Relaxed structures: BaLu2Zr

In BaLu2Zr, every Zr atom was replaced by Ti, Hf or Ta. Each began in the structure of BaLu2Zr, and the atoms and the lattice relaxed within its symmetry.

BaLu2Ti (P-6m2), held on the lattice of BaLu2Zr, relaxed in PBEsol (VASP):
{"group": "P-6m2", "cell": {"a": 3.463, "c": 11.636}, "sites": [["Ba", "1c", "1/3", "2/3", 0], ["Lu", "2i", "2/3", "1/3", 0.2977], ["Ti", "1b", 0, 0, 0.5]]}
